Relaxed structures: TiCu2Ge

In TiCu2Ge, every Ge atom was replaced by Si, Ga or Sn. Each began in the structure of TiCu2Ge, and the atoms and the lattice relaxed within its symmetry.

TiCu2Ge (P4/mmm), relaxed in vdW-DF-cx (Quantum ESPRESSO):
{"group": "P4/mmm", "cell": {"a": 3.674, "c": 3.966}, "sites": [["Cu", "2e", 0, 0.5, 0.5], ["Ge", "1c", 0.5, 0.5, 0], ["Ti", "1a", 0, 0, 0]]}

TiCu2Ge (P4/mmm), relaxed in OFR2 (VASP):
{"group": "P4/mmm", "cell": {"a": 3.676, "c": 3.97}, "sites": [["Cu", "2e", 0, 0.5, 0.5], ["Ge", "1c", 0.5, 0.5, 0], ["Ti", "1a", 0, 0, 0]]}

TiCu2Ge (P4/mmm), relaxed in r2SCAN+rVV10 (VASP):
{"group": "P4/mmm", "cell": {"a": 3.68, "c": 3.986}, "sites": [["Cu", "2e", 0, 0.5, 0.5], ["Ge", "1c", 0.5, 0.5, 0], ["Ti", "1a", 0, 0, 0]]}

TiCu2Ge (P4/mmm), relaxed in HSEsol (our DFT code):
{"group": "P4/mmm", "cell": {"a": 3.609, "c": 4.132}, "sites": [["Cu", "2e", 0, 0.5, 0.5], ["Ge", "1c", 0.5, 0.5, 0], ["Ti", "1a", 0, 0, 0]]}

TiCu2Ge (P4/mmm), relaxed in rev-vdW-DF2 (CP2K):
{"group": "P4/mmm", "cell": {"a": 3.709, "c": 4.056}, "sites": [["Cu", "2e", 0, 0.5, 0.5], ["Ge", "1c", 0.5, 0.5, 0], ["Ti", "1a", 0, 0, 0]]}

TiCu2Si (P4/mmm), relaxed in PBEsol (our DFT code):
{"group": "P4/mmm", "cell": {"a": 3.638, "c": 3.865}, "sites": [["Cu", "2e", 0, 0.5, 0.5], ["Si", "1c", 0.5, 0.5, 0], ["Ti", "1a", 0, 0, 0]]}

TiCu2Si (P4/mmm), relaxed in vdW-DF-cx (Quantum ESPRESSO):
{"group": "P4/mmm", "cell": {"a": 3.646, "c": 3.876}, "sites": [["Cu", "2e", 0, 0.5, 0.5], ["Si", "1c", 0.5, 0.5, 0], ["Ti", "1a", 0, 0, 0]]}

TiCu2Si (P4/mmm), relaxed in OFR2 (VASP):
{"group": "P4/mmm", "cell": {"a": 3.644, "c": 3.873}, "sites": [["Cu", "2e", 0, 0.5, 0.5], ["Si", "1c", 0.5, 0.5, 0], ["Ti", "1a", 0, 0, 0]]}

TiCu2Si (P4/mmm), relaxed in r2SCAN+rVV10 (VASP):
{"group": "P4/mmm", "cell": {"a": 3.645, "c": 3.892}, "sites": [["Cu", "2e", 0, 0.5, 0.5], ["Si", "1c", 0.5, 0.5, 0], ["Ti", "1a", 0, 0, 0]]}

TiCu2Si (P4/mmm), relaxed in HSEsol (our DFT code):
{"group": "P4/mmm", "cell": {"a": 3.569, "c": 4.058}, "sites": [["Cu", "2e", 0, 0.5, 0.5], ["Si", "1c", 0.5, 0.5, 0], ["Ti", "1a", 0, 0, 0]]}

TiCu2Si (P4/mmm), relaxed in HSE06 (our DFT code) (doubtful: it relaxed to a cell whose proportions differ from the given one's by over 8%):
{"group": "P4/mmm", "cell": {"a": 3.591, "c": 4.141}, "sites": [["Cu", "2e", 0, 0.5, 0.5], ["Si", "1c", 0.5, 0.5, 0], ["Ti", "1a", 0, 0, 0]]}

TiCu2Si (P4/mmm), relaxed in rev-vdW-DF2 (CP2K):
{"group": "P4/mmm", "cell": {"a": 3.665, "c": 3.953}, "sites": [["Cu", "2e", 0, 0.5, 0.5], ["Si", "1c", 0.5, 0.5, 0], ["Ti", "1a", 0, 0, 0]]}

TiCu2Ga (P4/mmm), relaxed in vdW-DF-cx (Quantum ESPRESSO):
{"group": "P4/mmm", "cell": {"a": 3.797, "c": 3.738}, "sites": [["Cu", "2e", 0, 0.5, 0.5], ["Ga", "1c", 0.5, 0.5, 0], ["Ti", "1a", 0, 0, 0]]}

TiCu2Ga (P4/mmm), relaxed in OFR2 (VASP):
{"group": "P4/mmm", "cell": {"a": 3.805, "c": 3.715}, "sites": [["Cu", "2e", 0, 0.5, 0.5], ["Ga", "1c", 0.5, 0.5, 0], ["Ti", "1a", 0, 0, 0]]}

TiCu2Ga (P4/mmm), relaxed in r2SCAN+rVV10 (VASP):
{"group": "P4/mmm", "cell": {"a": 3.818, "c": 3.715}, "sites": [["Cu", "2e", 0, 0.5, 0.5], ["Ga", "1c", 0.5, 0.5, 0], ["Ti", "1a", 0, 0, 0]]}

TiCu2Ga (P4/mmm), relaxed in HSEsol (our DFT code) (doubtful: it relaxed to a cell whose proportions differ from the given one's by over 8%):
{"group": "P4/mmm", "cell": {"a": 3.693, "c": 3.984}, "sites": [["Cu", "2e", 0, 0.5, 0.5], ["Ga", "1c", 0.5, 0.5, 0], ["Ti", "1a", 0, 0, 0]]}

TiCu2Ga (P4/mmm), relaxed in HSE06 (our DFT code) (doubtful: it relaxed to a cell whose proportions differ from the given one's by over 8%):
{"group": "P4/mmm", "cell": {"a": 3.728, "c": 4.051}, "sites": [["Cu", "2e", 0, 0.5, 0.5], ["Ga", "1c", 0.5, 0.5, 0], ["Ti", "1a", 0, 0, 0]]}

TiCu2Ga (P4/mmm), relaxed in rev-vdW-DF2 (CP2K):
{"group": "P4/mmm", "cell": {"a": 3.839, "c": 3.784}, "sites": [["Cu", "2e", 0, 0.5, 0.5], ["Ga", "1c", 0.5, 0.5, 0], ["Ti", "1a", 0, 0, 0]]}

TiCu2Sn (P4/mmm), relaxed in r2SCAN (our DFT code):
{"group": "P4/mmm", "cell": {"a": 3.942, "c": 3.94}, "sites": [["Cu", "2e", 0, 0.5, 0.5], ["Sn", "1c", 0.5, 0.5, 0], ["Ti", "1a", 0, 0, 0]]}

TiCu2Sn (P4/mmm), relaxed in PBEsol (our DFT code):
{"group": "P4/mmm", "cell": {"a": 3.92, "c": 3.907}, "sites": [["Cu", "2e", 0, 0.5, 0.5], ["Sn", "1c", 0.5, 0.5, 0], ["Ti", "1a", 0, 0, 0]]}

TiCu2Sn (P4/mmm), relaxed in vdW-DF-cx (Quantum ESPRESSO):
{"group": "P4/mmm", "cell": {"a": 3.925, "c": 3.911}, "sites": [["Cu", "2e", 0, 0.5, 0.5], ["Sn", "1c", 0.5, 0.5, 0], ["Ti", "1a", 0, 0, 0]]}

TiCu2Sn (P4/mmm), relaxed in OFR2 (VASP):
{"group": "P4/mmm", "cell": {"a": 3.926, "c": 3.914}, "sites": [["Cu", "2e", 0, 0.5, 0.5], ["Sn", "1c", 0.5, 0.5, 0], ["Ti", "1a", 0, 0, 0]]}

TiCu2Sn (P4/mmm), relaxed in r2SCAN+rVV10 (VASP):
{"group": "P4/mmm", "cell": {"a": 3.934, "c": 3.931}, "sites": [["Cu", "2e", 0, 0.5, 0.5], ["Sn", "1c", 0.5, 0.5, 0], ["Ti", "1a", 0, 0, 0]]}

TiCu2Sn (P4/mmm), relaxed in HSEsol (our DFT code):
{"group": "P4/mmm", "cell": {"a": 3.882, "c": 4.0}, "sites": [["Cu", "2e", 0, 0.5, 0.5], ["Sn", "1c", 0.5, 0.5, 0], ["Ti", "1a", 0, 0, 0]]}

TiCu2Sn (P4/mmm), relaxed in HSE06 (our DFT code):
{"group": "P4/mmm", "cell": {"a": 3.915, "c": 4.072}, "sites": [["Cu", "2e", 0, 0.5, 0.5], ["Sn", "1c", 0.5, 0.5, 0], ["Ti", "1a", 0, 0, 0]]}

TiCu2Sn (P4/mmm), relaxed in rev-vdW-DF2 (CP2K):
{"group": "P4/mmm", "cell": {"a": 3.977, "c": 4.011}, "sites": [["Cu", "2e", 0, 0.5, 0.5], ["Sn", "1c", 0.5, 0.5, 0], ["Ti", "1a", 0, 0, 0]]}

TiCu2Sn (P4/mmm), held on the lattice of TiCu2Ge, relaxed in r2SCAN (our DFT code):
{"group": "P4/mmm", "cell": {"a": 3.687, "c": 4.001}, "sites": [["Cu", "2e", 0, 0.5, 0.5], ["Sn", "1c", 0.5, 0.5, 0], ["Ti", "1a", 0, 0, 0]]}

TiCu2Sn (P4/mmm), held on the lattice of TiCu2Ge, relaxed in PBEsol (our DFT code):
{"group": "P4/mmm", "cell": {"a": 3.677, "c": 3.946}, "sites": [["Cu", "2e", 0, 0.5, 0.5], ["Sn", "1c", 0.5, 0.5, 0], ["Ti", "1a", 0, 0, 0]]}

TiCu2Sn (P4/mmm), held on the lattice of TiCu2Ge, relaxed in vdW-DF-cx (Quantum ESPRESSO):
{"group": "P4/mmm", "cell": {"a": 3.674, "c": 3.966}, "sites": [["Cu", "2e", 0, 0.5, 0.5], ["Sn", "1c", 0.5, 0.5, 0], ["Ti", "1a", 0, 0, 0]]}

TiCu2Sn (P4/mmm), held on the lattice of TiCu2Ge, relaxed in OFR2 (VASP):
{"group": "P4/mmm", "cell": {"a": 3.677, "c": 3.97}, "sites": [["Cu", "2e", 0, 0.5, 0.5], ["Sn", "1c", 0.5, 0.5, 0], ["Ti", "1a", 0, 0, 0]]}

TiCu2Sn (P4/mmm), held on the lattice of TiCu2Ge, relaxed in r2SCAN+rVV10 (VASP):
{"group": "P4/mmm", "cell": {"a": 3.68, "c": 3.986}, "sites": [["Cu", "2e", 0, 0.5, 0.5], ["Sn", "1c", 0.5, 0.5, 0], ["Ti", "1a", 0, 0, 0]]}

TiCu2Sn (P4/mmm), held on the lattice of TiCu2Ge, relaxed in HSEsol (our DFT code):
{"group": "P4/mmm", "cell": {"a": 3.61, "c": 4.131}, "sites": [["Cu", "2e", 0, 0.5, 0.5], ["Sn", "1c", 0.5, 0.5, 0], ["Ti", "1a", 0, 0, 0]]}

TiCu2Sn (P4/mmm), held on the lattice of TiCu2Ge, relaxed in HSE06 (our DFT code):
{"group": "P4/mmm", "cell": {"a": 3.642, "c": 4.199}, "sites": [["Cu", "2e", 0, 0.5, 0.5], ["Sn", "1c", 0.5, 0.5, 0], ["Ti", "1a", 0, 0, 0]]}

TiCu2Sn (P4/mmm), held on the lattice of TiCu2Ge, relaxed in rev-vdW-DF2 (CP2K):
{"group": "P4/mmm", "cell": {"a": 3.709, "c": 4.055}, "sites": [["Cu", "2e", 0, 0.5, 0.5], ["Sn", "1c", 0.5, 0.5, 0], ["Ti", "1a", 0, 0, 0]]}
